Relaxed structures: RuCoNiSi6

Hydrostatic pressure was applied to RuCoNiSi6. The atoms and the lattice relaxed at each pressure.

RuCoNiSi6 (P3m1), unstable to distortion according to a learned potential, relaxed in PBEsol (GPAW):
{"group": "P3m1", "cell": {"a": 3.83, "c": 9.541}, "sites": [["Co", "1b", "1/3", "2/3", 0.6575], ["Ni", "1c", "2/3", "1/3", 0.3414], ["Ru", "1a", 0, 0, 0.0024], ["Si", "1a", 0, 0, 0.2582], ["Si", "1a", 0, 0, 0.7405], ["Si", "1b", "1/3", "2/3", 0.4202], ["Si", "1b", "1/3", "2/3", 0.8965], ["Si", "1c", "2/3", "1/3", 0.0948], ["Si", "1c", "2/3", "1/3", 0.5885]]}

RuCoNiSi6 (P3m1), at 1.5 GPa, relaxed in PBEsol (GPAW):
{"group": "P3m1", "cell": {"a": 3.818, "c": 9.516}, "sites": [["Co", "1b", "1/3", "2/3", 0.6575], ["Ni", "1c", "2/3", "1/3", 0.3414], ["Ru", "1a", 0, 0, 0.0023], ["Si", "1a", 0, 0, 0.2583], ["Si", "1a", 0, 0, 0.7404], ["Si", "1b", "1/3", "2/3", 0.4202], ["Si", "1b", "1/3", "2/3", 0.8964], ["Si", "1c", "2/3", "1/3", 0.0951], ["Si", "1c", "2/3", "1/3", 0.5884]]}

RuCoNiSi6 (P3m1), at 1.5 GPa, relaxed in PBE (VASP):
{"group": "P3m1", "cell": {"a": 3.848, "c": 9.571}, "sites": [["Co", "1b", "1/3", "2/3", 0.6574], ["Ni", "1c", "2/3", "1/3", 0.3416], ["Ru", "1a", 0, 0, 0.0024], ["Si", "1a", 0, 0, 0.2582], ["Si", "1a", 0, 0, 0.7405], ["Si", "1b", "1/3", "2/3", 0.4199], ["Si", "1b", "1/3", "2/3", 0.8966], ["Si", "1c", "2/3", "1/3", 0.0942], ["Si", "1c", "2/3", "1/3", 0.5891]]}

RuCoNiSi6 (P3m1), at 1.5 GPa, relaxed in r2SCAN (our DFT code):
{"group": "P3m1", "cell": {"a": 3.809, "c": 9.52}, "sites": [["Co", "1b", "1/3", "2/3", 0.6575], ["Ni", "1c", "2/3", "1/3", 0.3414], ["Ru", "1a", 0, 0, 0.0025], ["Si", "1a", 0, 0, 0.2582], ["Si", "1a", 0, 0, 0.7404], ["Si", "1b", "1/3", "2/3", 0.4208], ["Si", "1b", "1/3", "2/3", 0.8949], ["Si", "1c", "2/3", "1/3", 0.0962], ["Si", "1c", "2/3", "1/3", 0.5881]]}

RuCoNiSi6 (P3m1), at 3 GPa, relaxed in PBEsol (GPAW):
{"group": "P3m1", "cell": {"a": 3.808, "c": 9.495}, "sites": [["Co", "1b", "1/3", "2/3", 0.6575], ["Ni", "1c", "2/3", "1/3", 0.3414], ["Ru", "1a", 0, 0, 0.0023], ["Si", "1a", 0, 0, 0.2583], ["Si", "1a", 0, 0, 0.7403], ["Si", "1b", "1/3", "2/3", 0.4203], ["Si", "1b", "1/3", "2/3", 0.8962], ["Si", "1c", "2/3", "1/3", 0.0954], ["Si", "1c", "2/3", "1/3", 0.5882]]}

RuCoNiSi6 (P3m1), at 3 GPa, relaxed in PBE (VASP):
{"group": "P3m1", "cell": {"a": 3.835, "c": 9.546}, "sites": [["Co", "1b", "1/3", "2/3", 0.6573], ["Ni", "1c", "2/3", "1/3", 0.3416], ["Ru", "1a", 0, 0, 0.0024], ["Si", "1a", 0, 0, 0.2582], ["Si", "1a", 0, 0, 0.7404], ["Si", "1b", "1/3", "2/3", 0.42], ["Si", "1b", "1/3", "2/3", 0.8965], ["Si", "1c", "2/3", "1/3", 0.0946], ["Si", "1c", "2/3", "1/3", 0.589]]}

RuCoNiSi6 (P3m1), at 3 GPa, relaxed in r2SCAN (our DFT code):
{"group": "P3m1", "cell": {"a": 3.798, "c": 9.5}, "sites": [["Co", "1b", "1/3", "2/3", 0.6574], ["Ni", "1c", "2/3", "1/3", 0.3414], ["Ru", "1a", 0, 0, 0.0025], ["Si", "1a", 0, 0, 0.2582], ["Si", "1a", 0, 0, 0.7403], ["Si", "1b", "1/3", "2/3", 0.4209], ["Si", "1b", "1/3", "2/3", 0.8948], ["Si", "1c", "2/3", "1/3", 0.0965], ["Si", "1c", "2/3", "1/3", 0.5879]]}

RuCoNiSi6 (P3m1), at 4.5 GPa, relaxed in PBEsol (GPAW):
{"group": "P3m1", "cell": {"a": 3.797, "c": 9.475}, "sites": [["Co", "1b", "1/3", "2/3", 0.6574], ["Ni", "1c", "2/3", "1/3", 0.3414], ["Ru", "1a", 0, 0, 0.0022], ["Si", "1a", 0, 0, 0.2583], ["Si", "1a", 0, 0, 0.7403], ["Si", "1b", "1/3", "2/3", 0.4203], ["Si", "1b", "1/3", "2/3", 0.8961], ["Si", "1c", "2/3", "1/3", 0.0958], ["Si", "1c", "2/3", "1/3", 0.5881]]}

RuCoNiSi6 (P3m1), at 4.5 GPa, relaxed in PBE (VASP):
{"group": "P3m1", "cell": {"a": 3.823, "c": 9.522}, "sites": [["Co", "1b", "1/3", "2/3", 0.6573], ["Ni", "1c", "2/3", "1/3", 0.3416], ["Ru", "1a", 0, 0, 0.0023], ["Si", "1a", 0, 0, 0.2583], ["Si", "1a", 0, 0, 0.7404], ["Si", "1b", "1/3", "2/3", 0.42], ["Si", "1b", "1/3", "2/3", 0.8963], ["Si", "1c", "2/3", "1/3", 0.095], ["Si", "1c", "2/3", "1/3", 0.5888]]}

RuCoNiSi6 (P3m1), at 4.5 GPa, relaxed in r2SCAN (our DFT code):
{"group": "P3m1", "cell": {"a": 3.788, "c": 9.48}, "sites": [["Co", "1b", "1/3", "2/3", 0.6574], ["Ni", "1c", "2/3", "1/3", 0.3415], ["Ru", "1a", 0, 0, 0.0024], ["Si", "1a", 0, 0, 0.2583], ["Si", "1a", 0, 0, 0.7403], ["Si", "1b", "1/3", "2/3", 0.4209], ["Si", "1b", "1/3", "2/3", 0.8947], ["Si", "1c", "2/3", "1/3", 0.0968], ["Si", "1c", "2/3", "1/3", 0.5878]]}
